Relaxed structures: CdCN2

Superlattices of CdCN2 and ZnCN2 were built with (0001) interfaces. Each has n planes of Cd and then n of Zn, and n was varied. Each stands free: its atoms and lattice relaxed, so the two kinds of layer share one in-plane lattice. The two pure crystals are given unstrained, in the same structure.

CdCN2 (R-3m), relaxed in rVV10 (our DFT code):
{"group": "R-3m", "cell": {"a": 3.585, "c": 14.688}, "sites": [["C", "3b", 0, 0, 0.5], ["Cd", "3a", 0, 0, 0], ["N", "6c", 0, 0, 0.4157]]}

CdCN2 (R-3m), relaxed in BEEF-vdW (VASP):
{"group": "R-3m", "cell": {"a": 3.633, "c": 14.681}, "sites": [["C", "3b", 0, 0, 0.5], ["Cd", "3a", 0, 0, 0], ["N", "6c", 0, 0, 0.4159]]}

CdCN2 (R-3m), relaxed in r2SCAN+D3(BJ) (VASP):
{"group": "R-3m", "cell": {"a": 3.536, "c": 14.582}, "sites": [["C", "3b", 0, 0, 0.5], ["Cd", "3a", 0, 0, 0], ["N", "6c", 0, 0, 0.4157]]}

CdCN2 (R-3m), relaxed in LDA (SIESTA):
{"group": "R-3m", "cell": {"a": 3.478, "c": 14.514}, "sites": [["C", "3b", 0, 0, 0.5], ["Cd", "3a", 0, 0, 0], ["N", "6c", 0, 0, 0.4137]]}

ZnCdC2N4 (R-3m), 1 + 1 superlattice, relaxed in PBEsol (VASP):
{"group": "R-3m", "cell": {"a": 3.373, "c": 28.704}, "sites": [["C", "6c", 0, 0, 0.2536], ["Cd", "3b", 0, 0, 0.5], ["N", "6c", 0, 0, 0.2107], ["N", "6c", 0, 0, 0.2967], ["Zn", "3a", 0, 0, 0]]}

ZnCdC2N4 (R-3m), 1 + 1 superlattice, relaxed in rVV10 (our DFT code):
{"group": "R-3m", "cell": {"a": 3.43, "c": 28.975}, "sites": [["C", "6c", 0, 0, 0.2534], ["Cd", "3b", 0, 0, 0.5], ["N", "6c", 0, 0, 0.2108], ["N", "6c", 0, 0, 0.2962], ["Zn", "3a", 0, 0, 0]]}

ZnCdC2N4 (R-3m), 1 + 1 superlattice, relaxed in BEEF-vdW (VASP):
{"group": "R-3m", "cell": {"a": 3.469, "c": 28.946}, "sites": [["C", "6c", 0, 0, 0.2534], ["Cd", "3b", 0, 0, 0.5], ["N", "6c", 0, 0, 0.2109], ["N", "6c", 0, 0, 0.2961], ["Zn", "3a", 0, 0, 0]]}

ZnCdC2N4 (R-3m), 1 + 1 superlattice, relaxed in r2SCAN+D3(BJ) (VASP):
{"group": "R-3m", "cell": {"a": 3.372, "c": 28.772}, "sites": [["C", "6c", 0, 0, 0.2536], ["Cd", "3b", 0, 0, 0.5], ["N", "6c", 0, 0, 0.2111], ["N", "6c", 0, 0, 0.2964], ["Zn", "3a", 0, 0, 0]]}

ZnCdC2N4 (R-3m), 1 + 1 superlattice, relaxed in LDA (SIESTA):
{"group": "R-3m", "cell": {"a": 3.318, "c": 28.717}, "sites": [["C", "6c", 0, 0, 0.2535], ["Cd", "3b", 0, 0, 0.5], ["N", "6c", 0, 0, 0.21], ["N", "6c", 0, 0, 0.2972], ["Zn", "3a", 0, 0, 0]]}

ZnCdC2N4 (R-3m), 2 + 2 superlattice, relaxed in r2SCAN (VASP):
{"group": "R-3m", "cell": {"a": 3.39, "c": 57.562}, "sites": [["C", "3a", 0, 0, 0], ["C", "3b", 0, 0, 0.5], ["C", "6c", 0, 0, 0.2536], ["Cd", "6c", 0, 0, 0.1232], ["N", "6c", 0, 0, 0.0214], ["N", "6c", 0, 0, 0.2323], ["N", "6c", 0, 0, 0.275], ["N", "6c", 0, 0, 0.4787], ["Zn", "6c", 0, 0, 0.3732]]}

ZnCdC2N4 (R-3m), 2 + 2 superlattice, relaxed in PBEsol (VASP):
{"group": "R-3m", "cell": {"a": 3.373, "c": 57.408}, "sites": [["C", "3a", 0, 0, 0], ["C", "3b", 0, 0, 0.5], ["C", "6c", 0, 0, 0.2464], ["Cd", "6c", 0, 0, 0.3768], ["N", "6c", 0, 0, 0.0215], ["N", "6c", 0, 0, 0.2249], ["N", "6c", 0, 0, 0.2679], ["N", "6c", 0, 0, 0.4785], ["Zn", "6c", 0, 0, 0.1268]]}

ZnCdC2N4 (R-3m), 2 + 2 superlattice, relaxed in rVV10 (our DFT code):
{"group": "R-3m", "cell": {"a": 3.43, "c": 57.95}, "sites": [["C", "3a", 0, 0, 0], ["C", "3b", 0, 0, 0.5], ["C", "6c", 0, 0, 0.2534], ["Cd", "6c", 0, 0, 0.1233], ["N", "6c", 0, 0, 0.0214], ["N", "6c", 0, 0, 0.2321], ["N", "6c", 0, 0, 0.2748], ["N", "6c", 0, 0, 0.4787], ["Zn", "6c", 0, 0, 0.3733]]}

ZnCdC2N4 (R-3m), 2 + 2 superlattice, relaxed in BEEF-vdW (VASP):
{"group": "R-3m", "cell": {"a": 3.469, "c": 57.898}, "sites": [["C", "3a", 0, 0, 0], ["C", "3b", 0, 0, 0.5], ["C", "6c", 0, 0, 0.2466], ["Cd", "6c", 0, 0, 0.3767], ["N", "6c", 0, 0, 0.0213], ["N", "6c", 0, 0, 0.2252], ["N", "6c", 0, 0, 0.2679], ["N", "6c", 0, 0, 0.4786], ["Zn", "6c", 0, 0, 0.1267]]}

ZnCdC2N4 (P-3m1), 3 + 3 superlattice, relaxed in PBEsol (VASP):
{"group": "P-3m1", "cell": {"a": 3.373, "c": 28.704}, "sites": [["C", "2c", 0, 0, 0.2394], ["C", "2d", "1/3", "2/3", 0.0798], ["C", "2d", "1/3", "2/3", 0.5869], ["Cd", "1b", 0, 0, 0.5], ["Cd", "2d", "1/3", "2/3", 0.3262], ["N", "2c", 0, 0, 0.1962], ["N", "2c", 0, 0, 0.2823], ["N", "2d", "1/3", "2/3", 0.0367], ["N", "2d", "1/3", "2/3", 0.1229], ["N", "2d", "1/3", "2/3", 0.544], ["N", "2d", "1/3", "2/3", 0.6298], ["Zn", "1a", 0, 0, 0], ["Zn", "2d", "1/3", "2/3", 0.8404]]}

ZnCdC2N4 (P-3m1), 3 + 3 superlattice, relaxed in rVV10 (our DFT code):
{"group": "P-3m1", "cell": {"a": 3.43, "c": 28.975}, "sites": [["C", "2c", 0, 0, 0.2398], ["C", "2d", "1/3", "2/3", 0.0799], ["C", "2d", "1/3", "2/3", 0.5867], ["Cd", "1b", 0, 0, 0.5], ["Cd", "2d", "1/3", "2/3", 0.3265], ["N", "2c", 0, 0, 0.197], ["N", "2c", 0, 0, 0.2823], ["N", "2d", "1/3", "2/3", 0.0372], ["N", "2d", "1/3", "2/3", 0.1227], ["N", "2d", "1/3", "2/3", 0.5441], ["N", "2d", "1/3", "2/3", 0.6293], ["Zn", "1a", 0, 0, 0], ["Zn", "2d", "1/3", "2/3", 0.8401]]}

ZnCdC2N4 (P-3m1), 3 + 3 superlattice, relaxed in BEEF-vdW (VASP):
{"group": "P-3m1", "cell": {"a": 3.469, "c": 28.949}, "sites": [["C", "2c", 0, 0, 0.2397], ["C", "2d", "1/3", "2/3", 0.0799], ["C", "2d", "1/3", "2/3", 0.5867], ["Cd", "1b", 0, 0, 0.5], ["Cd", "2d", "1/3", "2/3", 0.3265], ["N", "2c", 0, 0, 0.197], ["N", "2c", 0, 0, 0.2823], ["N", "2d", "1/3", "2/3", 0.0372], ["N", "2d", "1/3", "2/3", 0.1226], ["N", "2d", "1/3", "2/3", 0.5442], ["N", "2d", "1/3", "2/3", 0.6293], ["Zn", "1a", 0, 0, 0], ["Zn", "2d", "1/3", "2/3", 0.8402]]}

ZnCN2 (R-3m), relaxed in BEEF-vdW (VASP):
{"group": "R-3m", "cell": {"a": 3.312, "c": 14.119}, "sites": [["C", "3b", 0, 0, 0.5], ["N", "6c", 0, 0, 0.4127], ["Zn", "3a", 0, 0, 0]]}

ZnCN2 (R-3m), relaxed in r2SCAN+D3(BJ) (VASP):
{"group": "R-3m", "cell": {"a": 3.222, "c": 14.015}, "sites": [["C", "3b", 0, 0, 0.5], ["N", "6c", 0, 0, 0.4124], ["Zn", "3a", 0, 0, 0]]}

ZnCN2 (R-3m), relaxed in LDA (SIESTA):
{"group": "R-3m", "cell": {"a": 3.171, "c": 14.033}, "sites": [["C", "3b", 0, 0, 0.5], ["N", "6c", 0, 0, 0.4109], ["Zn", "3a", 0, 0, 0]]}
